Relaxed structures: Hf2ZrSnSe8

In Hf2ZrSnSe8, a fraction x of the Se atoms was replaced by S. Every composition used one cell of 12 atoms with 8 of these sites, and the atoms and the lattice relaxed.

Hf2ZrSnSe6S2 (C2), relaxed in rVV10:
{"group": "C2", "cell": {"a": 12.171, "b": 7.66, "c": 8.949, "beta": 132.45}, "sites": [["Hf", "4c", 0.2499, 0.2544, 0.5064], ["S", "4c", 0.2012, 0.7542, 0.1705], ["Se", "4c", 0.0379, 0.5025, 0.3407], ["Se", "4c", 0.0384, 0.0033, 0.3382], ["Se", "4c", 0.2192, 0.2429, 0.1734], ["Sn", "2a", 0, 0.4911, 0], ["Zr", "2a", 0, 0.9941, 0]]}

Hf2ZrSnSe4S4 (C2/m), relaxed in rVV10:
{"group": "C2/m", "cell": {"a": 12.014, "b": 7.61, "c": 8.823, "beta": 132.42}, "sites": [["Hf", "4f", 0.25, 0.25, 0.5], ["S", "8j", 0.031, 0.2441, 0.8245], ["Se", "4i", 0.1968, 0, 0.666], ["Se", "4i", 0.1976, 0.5, 0.6641], ["Sn", "2b", 0, 0.5, 0], ["Zr", "2a", 0, 0, 0]]}

Hf2ZrSnSe2S6 (Cm), relaxed in rVV10:
{"group": "Cm", "cell": {"a": 11.875, "b": 7.507, "c": 8.761, "beta": 132.35}, "sites": [["Hf", "4b", 0.2445, 0.257, 0.5012], ["S", "2a", 0.0427, 0.5, 0.3281], ["S", "2a", 0.4484, 0.5, 0.6629], ["S", "4b", 0.2116, 0.2384, 0.1773], ["S", "4b", 0.2969, 0.2461, 0.8346], ["Se", "2a", 0.029, 0, 0.3387], ["Se", "2a", 0.4639, 0, 0.6486], ["Sn", "2a", 0.015, 0.5, 0.9986], ["Zr", "2a", 0.4949, 0.5, 0.9968]]}

Hf2ZrSnS8 (C2/m), relaxed in r2SCAN+rVV10:
{"group": "C2/m", "cell": {"a": 11.811, "b": 7.311, "c": 8.662, "beta": 132.96}, "sites": [["Hf", "4f", 0.25, 0.25, 0.5], ["S", "4i", 0.0448, 0.5, 0.3355], ["S", "4i", 0.0469, 0, 0.336], ["S", "8j", 0.2078, 0.2505, 0.1694], ["Sn", "2b", 0, 0.5, 0], ["Zr", "2a", 0, 0, 0]]}

Hf2ZrSnS8 (C2/m), relaxed in rVV10:
{"group": "C2/m", "cell": {"a": 11.666, "b": 7.413, "c": 8.677, "beta": 132.2}, "sites": [["Hf", "4f", 0.25, 0.25, 0.5], ["S", "4i", 0.0437, 0.5, 0.3391], ["S", "4i", 0.0441, 0, 0.3358], ["S", "8j", 0.2115, 0.2476, 0.1709], ["Sn", "2b", 0, 0.5, 0], ["Zr", "2a", 0, 0, 0]]}
